RbKIn2PbSn (Imm2)

RbKIn2PbSn was built from Rb2In2PbSn (P4mm) by replacing 50% of the Rb by K in an ordered pattern.

Structure relaxed by r2SCAN in our DFT code. Relaxed separately: the hybrid HSE06 (our DFT code), PBEsol (our DFT code) and the machine-learned potential MACE-MPA-0.

Computing times, on virtual CPUs of a shared AMD EPYC server
Method | k-points | One run
r2SCAN (our DFT code) | 5×5×5 | 2.7 min on 1 CPU
PBEsol (our DFT code) | 5×5×5 | 1.8 min on 1 CPU
MS-PBEl (VASP) | 5×5×5 | not given
r2SCAN+rVV10 (our DFT code) | 5×5×5 | 64 s on 2 CPUs
HSE06 (our DFT code) | 5×5×5 | 63 s on 12 CPUs
MACE-MPA-0 | n/a | under 1 s on 1 CPU
One run is the wall time to compute the 12-atom cell from scratch, at fixed geometry with those k-points, plus any analysis of its bands, orbitals and charges, which differs between methods.

HSE06 tends to make a metal's bands too wide and its moments too large, so a GGA is often nearer to measurement. The density of states is a broadened average over interpolated bands, and can be 20% or more from the value at the Fermi level itself.

Method | Formation energy (eV/atom) | Volume per atom (Å³) | Bulk modulus (GPa) | Density of states within 0.4 eV of E_F (states/eV per atom)
r2SCAN | −0.313 | 35.48 | n/a | 0.23
HSE06 | −0.235 | 35.79 | n/a | 0.21
PBEsol | −0.223 | 34.48 | n/a | 0.26
MACE-MPA-0 | −0.212 | 37.02 | 14 | n/a

It has no band gap in r2SCAN. It has none in HSE06 either. With 7×7×7 k-points in place of 5×5×5, r2SCAN gives a density of states within 0.4 eV of E_F of 0.26 states/eV per atom. Local-orbital BLYP in the program SIESTA disagrees on the volume per atom, giving 40.10 Å³.

At 0 K, r2SCAN finds no imaginary vibration at the zone centre.

Orthorhombic, Imm2 (No. 44), with a = 6.960 Å, b = 6.962 Å, c = 17.573 Å
Rb 2a (0, 0, 0.0038), 2b (1/2, 0, 0.1576)
K 2a (0, 0, 0.4953), 2b (0, 1/2, 0.1660)
In 8e (0.252, 0.250, 0.3325)
Sn 2b (0, 1/2, 0.4334), 2b (1/2, 0, 0.4362)
Pb 2a (0, 0, 0.2264), 2a (0, 0, 0.7236)